SmBiV2O8 (I-4m2)

The starting structure is Materials Project mp-1218963.

Method
VASP relaxed the atoms and the lattice in PBE+U, with PBE PAW potentials (O, V_pv, Sm_3, Bi), a 520 eV cutoff, Gaussian smearing of 0.05 eV, U = 3.25 eV on V d and 5×5×5 k-points along the computed cell's own vectors. r2SCAN was run once at that geometry, with no U, from the same starting spins. The spins are collinear and spin–orbit coupling is left out, so no moment has an orbital part. An atom's moment is the part within a sphere round it, so the atoms' moments needn't add up to the cell's.

Computing times, on virtual CPUs of a shared Intel Xeon server
Method | k-points | Work | Runs | Total CPU time
PBE+U (VASP) | 5×5×5 | 1 cell of 12 atoms, relaxed | 5 | 84 min
r2SCAN (VASP) | 5×5×5 | 1 cell of 12 atoms, fixed geometry | 1 | 12 min
A total includes any relaxation, mostly from another method's geometry, and further runs for band edges, spin states, other properties or references, whose cells and meshes can differ.

The 4f electrons of Sm are frozen in the core, as in Sm³⁺, so no computed moment includes theirs. By Hund's rules the free ion has 0.71 μB, from spin and orbit together, and a crystal's field can lower that. The PBE+U formation energy is against the pure elements, each relaxed by the same method but with no U on V. It includes the fitted corrections of Wang et al. (2021) that the Materials Project uses: −0.687 eV for each O and −1.700 eV for each V. In a test on known compounds, such values lay typically 0.05 eV per atom from measured enthalpies, and over 0.18 in one case of ten. It doesn't show whether the crystal is stable against other compounds.

Structure
The crystal is tetragonal (I-4m2). Its 12-atom cell in extended XYZ format, in Å:
12
Lattice="-3.6916 3.6916 3.2366 3.6916 -3.6916 3.2366 3.6916 3.6916 -3.2366" pbc="T T T"
O 1.33 3.692 2.746
O 3.692 2.344 1.11
O 0 1.348 4.346
O -1.33 3.692 2.746
O 2.344 3.692 -1.11
O 0 5.021 0.491
O 0 2.362 0.491
O 1.348 0 2.127
V 0 3.692 1.618
V 0 0 3.237
Sm 3.692 0 1.618
Bi 0 0 0

Spin moments in μB, without the 4f electrons of Sm, in the same order of atoms:
PBE+U: 0.00 0.00 0.00 0.00 0.00 0.00 0.00 0.00 0.00 0.00 0.00 0.00
r2SCAN: 0.00 0.00 0.00 0.00 0.00 0.00 0.00 0.00 0.00 0.00 0.00 0.00

Results
Property | Method and value
Net spin moment of the 12-atom cell, without the 4f electrons of Sm | PBE+U gives 0.00 μB, r2SCAN gives 0.00 μB
Formation energy | PBE+U gives −2.674 eV/atom
Volume | PBE+U gives 14.70 Å³ per atom

In PBE+U the state given has no atom with a moment of 0.1 μB or more, and a gap at the computed k-points. Its spins started with sizes of 3 μB on V. The crystal was first relaxed from a start with parallel spins, and two other patterns of signs were then tried at that geometry. Both ended with much the same moments as the first. An order that wasn't tried may lie lower. The relaxation kept the symmetry of the atoms and their starting spins. Any distortions of under 0.02 Å were then averaged out.